Relaxed structures: C16H4I4N4

In C16H4I4N4 at 1.5 GPa, every N atom was replaced by P, As or Sb. Each began in the structure of C16H4I4N4, and the atoms and the lattice relaxed at 1.5 GPa within its symmetry.

C16H4I4N4 (P-1), at 1.5 GPa, relaxed in r2SCAN+D3(BJ):
{"group": "P-1", "cell": {"a": 5.764, "b": 6.348, "c": 11.145, "alpha": 104.4, "beta": 98.02, "gamma": 96.53}, "sites": [["C", "2i", 0.0382, 0.6096, 0.3597], ["C", "2i", 0.0526, 0.1114, 0.7939], ["C", "2i", 0.1079, 0.7449, 0.1812], ["C", "2i", 0.123, 0.2444, 0.6122], ["C", "2i", 0.1507, 0.6017, 0.2577], ["C", "2i", 0.1719, 0.1029, 0.692], ["C", "2i", 0.3859, 0.1145, 0.4979], ["C", "2i", 0.4354, 0.9718, 0.578], ["H", "2i", 0.0729, 0.4997, 0.4181], ["H", "2i", 0.0915, 0.0035, 0.8529], ["I", "2i", 0.286, 0.7418, 0.0305], ["I", "2i", 0.3755, 0.3653, 0.2266], ["N", "2i", 0.2329, 0.249, 0.5104], ["N", "2i", 0.3342, 0.9592, 0.6733]]}

C16H4I4N4 (P-1), at 1.5 GPa, relaxed in rVV10:
{"group": "P-1", "cell": {"a": 5.734, "b": 6.361, "c": 11.153, "alpha": 103.91, "beta": 98.41, "gamma": 96.6}, "sites": [["C", "2i", 0.0388, 0.6064, 0.3582], ["C", "2i", 0.0533, 0.1118, 0.7964], ["C", "2i", 0.1074, 0.7431, 0.1788], ["C", "2i", 0.1228, 0.2466, 0.6136], ["C", "2i", 0.1509, 0.5992, 0.2557], ["C", "2i", 0.1723, 0.1033, 0.6938], ["C", "2i", 0.3859, 0.1155, 0.4981], ["C", "2i", 0.4359, 0.9711, 0.5783], ["H", "2i", 0.0743, 0.4956, 0.4172], ["H", "2i", 0.0929, 0.0028, 0.8559], ["I", "2i", 0.2894, 0.7405, 0.027], ["I", "2i", 0.3797, 0.36, 0.2268], ["N", "2i", 0.2324, 0.2517, 0.5108], ["N", "2i", 0.3353, 0.9581, 0.6746]]}

C16H4I4P4 (P-1), at 1.5 GPa, relaxed in r2SCAN+D3(BJ):
{"group": "P-1", "cell": {"a": 6.47, "b": 6.526, "c": 11.158, "alpha": 73.26, "beta": 76.36, "gamma": 79.07}, "sites": [["C", "2i", 0.0243, 0.7168, 0.6685], ["C", "2i", 0.0323, 0.6987, 0.1902], ["C", "2i", 0.1106, 0.4078, 0.8357], ["C", "2i", 0.1211, 0.3879, 0.3604], ["C", "2i", 0.1389, 0.619, 0.7642], ["C", "2i", 0.1492, 0.6028, 0.2883], ["C", "2i", 0.4092, 0.3878, 0.4971], ["C", "2i", 0.4318, 0.6099, 0.4276], ["H", "2i", 0.0463, 0.8804, 0.6141], ["H", "2i", 0.0554, 0.861, 0.1338], ["I", "2i", 0.2817, 0.2491, 0.9804], ["I", "2i", 0.3313, 0.8042, 0.8043], ["P", "2i", 0.254, 0.217, 0.4843], ["P", "2i", 0.315, 0.7775, 0.3078]]}

C16H4I4P4 (P-1), at 1.5 GPa, relaxed in rVV10:
{"group": "P-1", "cell": {"a": 6.499, "b": 6.54, "c": 11.118, "alpha": 73.07, "beta": 75.97, "gamma": 79.34}, "sites": [["C", "2i", 0.0229, 0.7204, 0.6696], ["C", "2i", 0.0325, 0.6983, 0.1878], ["C", "2i", 0.1107, 0.4098, 0.8374], ["C", "2i", 0.1223, 0.3858, 0.3588], ["C", "2i", 0.1384, 0.6221, 0.7654], ["C", "2i", 0.1495, 0.6022, 0.2863], ["C", "2i", 0.4101, 0.3869, 0.497], ["C", "2i", 0.432, 0.6101, 0.4273], ["H", "2i", 0.0441, 0.8857, 0.615], ["H", "2i", 0.0554, 0.862, 0.1307], ["I", "2i", 0.2864, 0.2499, 0.9826], ["I", "2i", 0.331, 0.8122, 0.8053], ["P", "2i", 0.2566, 0.2129, 0.4835], ["P", "2i", 0.3153, 0.7794, 0.3063]]}

C16H4I4As4 (P-1), at 1.5 GPa, relaxed in r2SCAN+D3(BJ):
{"group": "P-1", "cell": {"a": 5.292, "b": 7.509, "c": 12.041, "alpha": 100.23, "beta": 100.79, "gamma": 101.76}, "sites": [["As", "2i", 0.2248, 0.8949, 0.6713], ["As", "2i", 0.2249, 0.2904, 0.5042], ["C", "2i", 0.0249, 0.8716, 0.2011], ["C", "2i", 0.0501, 0.6094, 0.3319], ["C", "2i", 0.0749, 0.2503, 0.6362], ["C", "2i", 0.0861, 0.1156, 0.7023], ["C", "2i", 0.1543, 0.7322, 0.1711], ["C", "2i", 0.1663, 0.5993, 0.2379], ["C", "2i", 0.4106, 0.1086, 0.5001], ["C", "2i", 0.4146, 0.9632, 0.5648], ["H", "2i", 0.0125, 0.9733, 0.148], ["H", "2i", 0.058, 0.5045, 0.3824], ["I", "2i", 0.3292, 0.7318, 0.0297], ["I", "2i", 0.3548, 0.3803, 0.2109]]}

C16H4I4As4 (P-1), at 1.5 GPa, relaxed in rVV10:
{"group": "P-1", "cell": {"a": 5.361, "b": 7.508, "c": 11.972, "alpha": 100.13, "beta": 101.09, "gamma": 101.93}, "sites": [["As", "2i", 0.2322, 0.2962, 0.5055], ["As", "2i", 0.2346, 0.8968, 0.6773], ["C", "2i", 0.0204, 0.8688, 0.1961], ["C", "2i", 0.0434, 0.6051, 0.3289], ["C", "2i", 0.0819, 0.2543, 0.64], ["C", "2i", 0.0923, 0.1192, 0.7071], ["C", "2i", 0.1507, 0.7295, 0.1673], ["C", "2i", 0.1607, 0.5959, 0.2348], ["C", "2i", 0.413, 0.1095, 0.5004], ["C", "2i", 0.4172, 0.964, 0.5661], ["H", "2i", 0.009, 0.971, 0.142], ["H", "2i", 0.0497, 0.4994, 0.3802], ["I", "2i", 0.332, 0.7304, 0.0257], ["I", "2i", 0.3495, 0.3735, 0.2092]]}

C16H4I4Sb4 (P-1), at 1.5 GPa, relaxed in r2SCAN+D3(BJ):
{"group": "P-1", "cell": {"a": 5.696, "b": 7.543, "c": 12.069, "alpha": 100.96, "beta": 102.03, "gamma": 102.24}, "sites": [["C", "2i", 0.0144, 0.8724, 0.1857], ["C", "2i", 0.053, 0.6156, 0.3168], ["C", "2i", 0.0728, 0.2511, 0.653], ["C", "2i", 0.0922, 0.1202, 0.7197], ["C", "2i", 0.1446, 0.7402, 0.1581], ["C", "2i", 0.1618, 0.6093, 0.2243], ["C", "2i", 0.4156, 0.1075, 0.5011], ["C", "2i", 0.4254, 0.9615, 0.5648], ["H", "2i", 0.0009, 0.0277, 0.8675], ["H", "2i", 0.0686, 0.5129, 0.3673], ["I", "2i", 0.3201, 0.7507, 0.0232], ["I", "2i", 0.3441, 0.396, 0.198], ["Sb", "2i", 0.2292, 0.311, 0.5118], ["Sb", "2i", 0.2444, 0.8829, 0.686]]}

C16H4I4Sb4 (P-1), at 1.5 GPa, relaxed in rVV10:
{"group": "P-1", "cell": {"a": 5.799, "b": 7.575, "c": 11.903, "alpha": 100.88, "beta": 103.03, "gamma": 101.55}, "sites": [["C", "2i", 0.0129, 0.8738, 0.1818], ["C", "2i", 0.0407, 0.6093, 0.3112], ["C", "2i", 0.0826, 0.2559, 0.6582], ["C", "2i", 0.0968, 0.1215, 0.7241], ["C", "2i", 0.1417, 0.7407, 0.1545], ["C", "2i", 0.1532, 0.6061, 0.2196], ["C", "2i", 0.4178, 0.1083, 0.5015], ["C", "2i", 0.4269, 0.9612, 0.5655], ["H", "2i", 0.0016, 0.9769, 0.1291], ["H", "2i", 0.0511, 0.5032, 0.3609], ["I", "2i", 0.3256, 0.7558, 0.0207], ["I", "2i", 0.3363, 0.3896, 0.194], ["Sb", "2i", 0.2357, 0.3167, 0.5134], ["Sb", "2i", 0.2513, 0.8823, 0.69]]}
